Relaxed structures: CaGe2O5

In CaGe2O5, one Ge atom in 8 (6-fold site) was replaced by Si or Ga. All runs used one cell of 32 atoms, in which the atoms and the lattice relaxed.

Si substituting for Ge (6-fold site) in CaGe2O5 (C2/c), 1 in 8, relaxed in r2SCAN:
{"group": "P-1", "cell": {"a": 6.524, "b": 7.63, "c": 7.718, "alpha": 69.35, "beta": 85.8, "gamma": 85.6}, "sites": [["Ca", "2i", 0.1382, 0.0407, 0.6997], ["Ca", "2i", 0.3701, 0.4534, 0.7998], ["Ge", "1g", 0, 0.5, 0.5], ["Ge", "2i", 0.1305, 0.6936, 0.0617], ["Ge", "2i", 0.2508, 0.2464, 0.2475], ["Ge", "2i", 0.3756, 0.809, 0.4352], ["O", "2i", 0.0207, 0.7253, 0.8513], ["O", "2i", 0.0514, 0.3422, 0.7527], ["O", "2i", 0.1232, 0.3044, 0.4412], ["O", "2i", 0.1901, 0.9946, 0.3964], ["O", "2i", 0.2442, 0.9068, 0.0177], ["O", "2i", 0.2733, 0.5909, 0.4797], ["O", "2i", 0.3081, 0.5008, 0.1002], ["O", "2i", 0.3814, 0.1848, 0.0576], ["O", "2i", 0.4514, 0.148, 0.758], ["O", "2i", 0.479, 0.7817, 0.6479], ["Si", "1d", 0.5, 0, 0]]}

Si substituting for Ge (6-fold site) in CaGe2O5 (C2/c), 1 in 8, relaxed in PBEsol:
{"group": "P-1", "cell": {"a": 6.53, "b": 7.664, "c": 7.695, "alpha": 69.34, "beta": 85.74, "gamma": 85.9}, "sites": [["Ca", "2i", 0.1334, 0.043, 0.7025], ["Ca", "2i", 0.3756, 0.4511, 0.797], ["Ge", "1g", 0, 0.5, 0.5], ["Ge", "2i", 0.1305, 0.6926, 0.0607], ["Ge", "2i", 0.2509, 0.2464, 0.2474], ["Ge", "2i", 0.3755, 0.8101, 0.4361], ["O", "2i", 0.0216, 0.7299, 0.8472], ["O", "2i", 0.0549, 0.3444, 0.7536], ["O", "2i", 0.123, 0.303, 0.4436], ["O", "2i", 0.1898, 0.9948, 0.4004], ["O", "2i", 0.2424, 0.9068, 0.0214], ["O", "2i", 0.2757, 0.591, 0.4755], ["O", "2i", 0.3082, 0.5007, 0.0962], ["O", "2i", 0.3822, 0.1859, 0.0555], ["O", "2i", 0.4485, 0.1453, 0.7578], ["O", "2i", 0.4781, 0.7771, 0.6519], ["Si", "1d", 0.5, 0, 0]]}

Si substituting for Ge (6-fold site) in CaGe2O5 (C2/c), 1 in 8, relaxed in r2SCAN+rVV10:
{"group": "P-1", "cell": {"a": 6.464, "b": 7.518, "c": 7.794, "alpha": 69.44, "beta": 86.38, "gamma": 84.78}, "sites": [["Ca", "2i", 0.1537, 0.0315, 0.6924], ["Ca", "2i", 0.3519, 0.4623, 0.8083], ["Ge", "1g", 0, 0.5, 0.5], ["Ge", "2i", 0.1304, 0.6985, 0.0652], ["Ge", "2i", 0.2508, 0.2464, 0.2478], ["Ge", "2i", 0.3764, 0.8039, 0.4321], ["O", "2i", 0.0251, 0.7112, 0.8577], ["O", "2i", 0.0476, 0.3328, 0.7508], ["O", "2i", 0.1223, 0.3015, 0.4398], ["O", "2i", 0.1848, 0.9927, 0.3859], ["O", "2i", 0.2432, 0.9151, 0.0072], ["O", "2i", 0.2739, 0.5824, 0.4916], ["O", "2i", 0.314, 0.5024, 0.1113], ["O", "2i", 0.3821, 0.1874, 0.0593], ["O", "2i", 0.4546, 0.1576, 0.7595], ["O", "2i", 0.4751, 0.7949, 0.6415], ["Si", "1d", 0.5, 0, 0]]}

Ga substituting for Ge (6-fold site) in CaGe2O5 (C2/c), 1 in 8, spin-polarized, relaxed in r2SCAN:
{"group": "P-1", "cell": {"a": 6.564, "b": 7.643, "c": 7.9, "alpha": 69.15, "beta": 87.02, "gamma": 85.77}, "sites": [["Ca", "2i", 0.1023, 0.7157, 0.0587], ["Ca", "2i", 0.3958, 0.7839, 0.4438], ["Ga", "1g", 0, 0.5, 0.5], ["Ge", "1d", 0.5, 0, 0], ["Ge", "2i", 0.1239, 0.0565, 0.6852], ["Ge", "2i", 0.2515, 0.2456, 0.246], ["Ge", "2i", 0.3787, 0.4426, 0.8135], ["O", "2i", 0.0161, 0.8367, 0.7489], ["O", "2i", 0.0636, 0.7614, 0.3549], ["O", "2i", 0.1306, 0.4403, 0.3036], ["O", "2i", 0.204, 0.4103, 0.9953], ["O", "2i", 0.2306, 0.0378, 0.893], ["O", "2i", 0.2792, 0.4621, 0.6062], ["O", "2i", 0.2949, 0.084, 0.5003], ["O", "2i", 0.377, 0.0521, 0.191], ["O", "2i", 0.4369, 0.746, 0.1359], ["O", "2i", 0.4873, 0.6604, 0.7567]]}

Ga substituting for Ge (6-fold site) in CaGe2O5 (C2/c), 1 in 8, spin-polarized, relaxed in PBEsol:
{"group": "P-1", "cell": {"a": 6.558, "b": 7.629, "c": 7.918, "alpha": 69.24, "beta": 87.17, "gamma": 85.66}, "sites": [["Ca", "2i", 0.0999, 0.716, 0.0602], ["Ca", "2i", 0.3979, 0.7817, 0.4434], ["Ga", "1g", 0, 0.5, 0.5], ["Ge", "1d", 0.5, 0, 0], ["Ge", "2i", 0.1243, 0.0568, 0.6849], ["Ge", "2i", 0.2506, 0.2473, 0.2469], ["Ge", "2i", 0.3783, 0.4426, 0.8139], ["O", "2i", 0.0177, 0.8348, 0.7519], ["O", "2i", 0.0666, 0.7614, 0.3557], ["O", "2i", 0.1289, 0.4432, 0.3021], ["O", "2i", 0.203, 0.4124, 0.9955], ["O", "2i", 0.2284, 0.0408, 0.8944], ["O", "2i", 0.2831, 0.4585, 0.605], ["O", "2i", 0.2962, 0.0824, 0.5005], ["O", "2i", 0.3781, 0.0507, 0.1935], ["O", "2i", 0.4338, 0.7462, 0.1343], ["O", "2i", 0.4849, 0.6633, 0.7542]]}

Ga substituting for Ge (6-fold site) in CaGe2O5 (C2/c), 1 in 8, spin-polarized, relaxed in r2SCAN+rVV10:
{"group": "P-1", "cell": {"a": 6.518, "b": 7.599, "c": 7.904, "alpha": 69.21, "beta": 87.08, "gamma": 85.43}, "sites": [["Ca", "2i", 0.0979, 0.7186, 0.06], ["Ca", "2i", 0.4001, 0.7807, 0.4426], ["Ga", "1g", 0, 0.5, 0.5], ["Ge", "1d", 0.5, 0, 0], ["Ge", "2i", 0.1242, 0.0555, 0.684], ["Ge", "2i", 0.2515, 0.2458, 0.2462], ["Ge", "2i", 0.3783, 0.4437, 0.8146], ["O", "2i", 0.0181, 0.8341, 0.7496], ["O", "2i", 0.066, 0.7616, 0.358], ["O", "2i", 0.1308, 0.442, 0.3034], ["O", "2i", 0.2035, 0.4122, 0.996], ["O", "2i", 0.2281, 0.0422, 0.8919], ["O", "2i", 0.282, 0.4572, 0.6074], ["O", "2i", 0.2954, 0.0825, 0.4997], ["O", "2i", 0.3765, 0.0508, 0.1912], ["O", "2i", 0.4347, 0.7458, 0.1324], ["O", "2i", 0.4852, 0.663, 0.7557]]}
